Relaxed structures: MgCdZn2Te4

In MgCdZn2Te4, every Te atom was replaced by O, S or Se. Each began in the structure of MgCdZn2Te4, and the atoms and the lattice relaxed within its symmetry.

MgCdZn2O4 (Cm), relaxed in PBEsol (VASP):
{"group": "Cm", "cell": {"a": 12.208, "b": 3.319, "c": 5.769, "beta": 118.06}, "sites": [["Cd", "2a", 0.4992, 0.5, 0.6685], ["Mg", "2a", 0.2451, 0, 0.5753], ["O", "2a", 0.0614, 0, 0.3735], ["O", "2a", 0.0765, 0.5, 0.9346], ["O", "2a", 0.2976, 0.5, 0.4687], ["O", "2a", 0.3121, 0, 0.9719], ["Zn", "2a", 0.2587, 0.5, 0.0928], ["Zn", "2a", 0.4993, 0, 0.1649]]}
